Computed properties of TiCrS3 (R3c)

This crystal was built from TiCrO3 (R3c; itself made from Cr2O3 by substitution) by replacing O by S.

We optimised the atoms and lattice with plane-wave PBE in Quantum ESPRESSO, keeping the symmetry.

Computing times, on virtual CPUs of a shared server
Method | k-points | One run
PBE (Quantum ESPRESSO) | 7×7×7 | 2.4 min on 8 CPUs
One run is the wall time to compute the 10-atom cell from scratch, at fixed geometry with those k-points, plus any analysis of its bands, orbitals and charges, which differs between methods.

The density of states is a broadened average over interpolated bands, and can be 20% or more from the value at the Fermi level itself. The formation energy's elemental references include the S8 molecule. Bulk TiCrS3 was computed with parallel spins. At its relaxed geometry under PBE, one antiparallel start ends about 55 meV per magnetic atom higher, and no other order was tried.

Property | PBE
Formation energy (eV/atom) | −1.029
Spin moment per atom (μB) | 0.40
Volume per atom (Å³) | 17.08
Density of states at E_F (states/eV per atom) | 0.42

It has no band gap in PBE, and the states at the Fermi level are mainly Ti d and Cr d.

data_TiCrS3
_symmetry_space_group_name_H-M 'R3c'
_symmetry_Int_Tables_number 161
_cell_length_a 5.959
_cell_length_b 5.959
_cell_length_c 16.66
_cell_angle_alpha 90
_cell_angle_beta 90
_cell_angle_gamma 120
loop_
_atom_site_label
_atom_site_fract_x
_atom_site_fract_y
_atom_site_fract_z
S1 0.3304 0.0053 0.2496
Ti1 0 0 0.1651
Cr1 0 0 0.3359